Relaxed structures: GeSiO4

In GeSiO4, one Ge atom in 6 was replaced by B, Sn or Bi. All runs used one cell of 36 atoms, in which the atoms and the lattice relaxed.

GeSiO4 (I41md), relaxed in LDA (VASP):
{"group": "I4_1md", "cell": {"a": 6.044, "c": 5.551}, "sites": [["Ge", "4a", 0, 0, 0], ["O", "8b", 0, 0.1923, 0.2616], ["O", "8b", 0, 0.1956, 0.7387], ["Si", "4a", 0, 0, 0.4994]]}

B substituting for Ge in GeSiO4 (I41md), 1 in 6, spin-polarized, relaxed in LDA (VASP):
36
Lattice="0.0131 6.0676 -0.0102 6.0515 0.0131 0.0113 -3.0476 -3.0265 -8.2331" pbc="T T T"
O -1.855 3.05 -8.188
O 1.802 3.063 -8.176
O 3.069 1.161 -6.98
O -0.048 -1.876 -6.912
Ge 0.018 -0.015 -6.888
O -0.03 1.862 -6.943
Si 2.999 3.158 -6.869
O 2.997 -1.233 -6.754
Si 3.022 -0.056 -5.578
O -1.875 2.972 -5.569
O 1.842 2.959 -5.564
O -1.187 -0.023 -5.457
Ge -0.017 3.006 -5.476
O 1.183 0.001 -5.448
O 3.006 -1.192 -4.188
O 3.023 1.139 -4.225
Si -0.015 -0.023 -4.123
O -0.02 1.817 -4.052
Ge 3.014 3.009 -4.127
O 0.001 4.191 -4.032
O 1.144 -0.036 -2.814
Ge 3.003 -0.017 -2.773
O 4.865 -0.047 -2.802
Si -0.015 2.991 -2.663
O 1.833 3.022 -2.675
O 4.207 3.049 -2.673
Ge -0.031 0.095 -1.371
O -0.026 1.862 -1.444
Si 3.019 3.025 -1.365
O 2.988 1.184 -1.322
O 0.047 4.203 -1.277
O 3.008 4.881 -1.318
O 4.115 3.015 -0.092
O 1.736 3.08 -0.067
B 0.506 3.71 -0.025
Si 3.036 6.073 -0.007

Sn substituting for Ge in GeSiO4 (I41md), 1 in 6, relaxed in LDA (VASP):
36
Lattice="0 6.0692 0 6.1181 0 0 -3.0591 -3.0346 -8.4126" pbc="T T T"
Si 0 -3.035 -8.412
Sn 3.059 0 -8.406
O -1.881 3.035 -8.347
O 1.881 3.035 -8.347
O 0 -1.873 -7.08
O 0 1.873 -7.08
Ge 0 0 -6.995
Si 3.059 3.035 -6.964
O 3.059 -1.228 -6.826
O 3.059 1.228 -6.826
O -1.875 3.035 -5.647
Ge 0 3.035 -5.62
O 1.875 3.035 -5.647
O -1.188 0 -5.539
O 1.188 0 -5.539
Si 3.059 0 -5.546
O 3.059 -1.164 -4.244
Si 0 0 -4.205
O 3.059 1.164 -4.244
O 0 1.851 -4.169
Ge 3.059 3.035 -4.201
O 0 4.218 -4.169
O 1.18 0 -2.892
O 4.938 0 -2.892
Si 0 3.035 -2.858
Ge 3.059 0 -2.793
O 1.872 3.035 -2.749
O 4.246 3.035 -2.749
O 0 1.833 -1.587
O 0 4.236 -1.587
Ge 0 0 -1.436
Si 3.059 3.035 -1.419
O 3.059 1.179 -1.339
O 3.059 4.89 -1.339
O 1.95 3.035 -0.073
O 4.168 3.035 -0.073

Bi substituting for Ge in GeSiO4 (I41md), 1 in 6, spin-polarized, relaxed in LDA (VASP):
36
Lattice="0 6.0842 0 6.192 0 0 -3.096 -3.0421 -8.5014" pbc="T T T"
Bi 3.096 0 -8.49
O -1.919 3.042 -8.433
O 1.919 3.042 -8.433
O 0 -1.881 -7.16
O 0 1.881 -7.16
Ge 0 0 -7.046
Si 3.096 3.042 -6.998
O 3.096 -1.265 -6.777
O 3.096 1.265 -6.777
O -1.889 3.042 -5.685
Ge 0 3.042 -5.689
O 1.889 3.042 -5.685
O -1.194 0 -5.589
O 1.194 0 -5.589
Si 3.096 0 -5.557
O 3.096 -1.164 -4.263
O 3.096 1.164 -4.263
Si 0 0 -4.249
O 0 1.859 -4.237
Ge 3.096 3.042 -4.244
O 0 4.225 -4.237
O 1.197 0 -2.939
O 4.995 0 -2.939
Si 0 3.042 -2.937
Ge 3.096 0 -2.813
O 1.905 3.042 -2.789
O 4.287 3.042 -2.789
O 0 1.815 -1.713
O 0 4.269 -1.713
Ge 0 0 -1.477
Si 3.096 3.042 -1.469
O 3.096 1.176 -1.356
O 3.096 4.908 -1.356
O 2.038 3.042 -0.086
O 4.154 3.042 -0.086
Si 3.096 0 -0.003
